Relaxed structures: Mg3Nb6O11

In Mg3Nb6O11, one Nb atom in 12 was replaced by Gd or Er. All runs used one cell of 40 atoms, in which the atoms and the lattice relaxed.

Gd substituting for Nb in Mg3Nb6O11 (P-3m1), 1 in 12, spin-polarized, relaxed in PBEsol:
40
Lattice="6.0676 -0.0197 -0.0089 -3.0509 5.2448 0.0089 -0.022 0.0127 15.0049" pbc="T T T"
Mg -0.002 3.485 0.55
O 0.035 1.622 1.26
O -1.612 4.414 1.297
O 1.629 4.384 1.26
O 3.027 1.736 1.37
Nb 4.672 0.786 2.541
Nb 1.423 0.816 2.553
Nb 3.021 3.585 2.553
O 3.092 0.015 3.636
O 4.549 2.54 3.636
O 1.537 2.596 3.733
Nb -0.025 1.664 4.869
Nb 1.563 4.415 4.869
Gd -1.463 4.328 5.113
O 4.556 0.853 6.107
O 0.145 3.4 6.23
O 1.288 0.941 6.272
O 2.846 3.639 6.272
Mg 2.929 1.792 6.955
Mg 5.958 0.044 7.494
Mg -0.009 3.489 8.187
O -1.665 4.445 8.828
O -0.041 1.636 8.864
O 3.016 1.742 8.94
O 1.579 4.443 8.864
Nb 1.386 0.814 10.119
Nb 4.632 0.809 10.136
Nb 3.005 3.617 10.119
O -1.542 2.636 11.269
O 1.489 2.624 11.256
O -0.037 5.242 11.269
Nb -0.018 1.632 12.398
Nb -1.657 4.44 12.397
Nb 1.595 4.425 12.398
O -0.035 3.504 13.58
O 1.4 0.819 13.676
O 4.641 0.804 13.681
O 3.007 3.603 13.676
Mg 3.02 1.74 14.384
Mg -3.051 5.245 14.987

Er substituting for Nb in Mg3Nb6O11 (P-3m1), 1 in 12, spin-polarized, relaxed in PBEsol:
40
Lattice="6.0522 -0.0203 -0.0105 -3.0437 5.2312 0.0105 -0.0257 0.0149 15.0001" pbc="T T T"
Mg 0.001 3.474 0.553
O 0.034 1.617 1.272
O -1.607 4.402 1.294
O 1.625 4.373 1.272
O 3.022 1.729 1.373
Nb 1.43 0.809 2.561
Nb 4.657 0.785 2.553
Nb 3.023 3.568 2.561
O 3.069 0.013 3.666
O 4.532 2.546 3.666
O 1.55 2.579 3.755
Nb -0.034 1.662 4.88
Nb 1.553 4.409 4.88
Er -1.464 4.319 5.094
O 4.546 0.849 6.12
O 1.291 0.924 6.248
O 0.11 3.41 6.204
O 2.854 3.631 6.248
Mg 2.923 1.787 6.939
Mg 5.962 0.032 7.482
Mg -0.021 3.486 8.165
O -0.041 1.636 8.85
O -1.663 4.434 8.823
O 1.571 4.429 8.85
O 3.002 1.741 8.925
Nb 1.38 0.816 10.11
Nb 4.617 0.808 10.121
Nb 2.992 3.608 10.11
O -1.543 2.631 11.262
O 1.48 2.619 11.251
O -0.041 5.231 11.262
Nb -0.023 1.631 12.392
Nb -1.657 4.431 12.393
Nb 1.585 4.416 12.392
O -0.039 3.496 13.581
O 1.392 0.821 13.673
O 4.624 0.804 13.677
O 2.994 3.595 13.673
Mg 3.008 1.737 14.381
Mg -3.05 5.235 14.988
